Relaxed structures: Ba2TiPbO6

In Ba2TiPbO6, a fraction x of the Ba atoms was replaced by Sr. Every composition used one cell of 10 atoms with 2 of these sites, and the atoms and the lattice relaxed.

Ba2TiPbO6 (P4mm), relaxed in PBE (VASP):
{"group": "P4mm", "cell": {"a": 5.854, "c": 4.355}, "sites": [["Ba", "2c", 0, 0.5, 0.98], ["O", "1a", 0, 0, 0.0457], ["O", "1b", 0.5, 0.5, 0.0048], ["O", "4d", 0.2363, 0.2363, 0.5227], ["Pb", "1b", 0.5, 0.5, 0.4998], ["Ti", "1a", 0, 0, 0.4567]]}

Sr2TiPbO6 (P4mm), unstable to distortion according to a learned potential, relaxed in PBE (VASP) (doubtful):
{"group": "P4mm", "cell": {"a": 5.722, "c": 4.432}, "sites": [["O", "1a", 0, 0, 0.0564], ["O", "1b", 0.5, 0.5, 0.0047], ["O", "4d", 0.2364, 0.2364, 0.5518], ["Pb", "1b", 0.5, 0.5, 0.4844], ["Sr", "2c", 0, 0.5, 0.9247], ["Ti", "1a", 0, 0, 0.4558]]}

Sr2TiPbO6 (P4mm), unstable to distortion according to a learned potential, relaxed in r2SCAN (our DFT code):
{"group": "P4mm", "cell": {"a": 5.692, "c": 4.256}, "sites": [["O", "1a", 0, 0, 0.0428], ["O", "1b", 0.5, 0.5, 0.005], ["O", "4d", 0.2374, 0.2374, 0.5403], ["Pb", "1b", 0.5, 0.5, 0.4952], ["Sr", "2c", 0, 0.5, 0.9468], ["Ti", "1a", 0, 0, 0.4602]]}
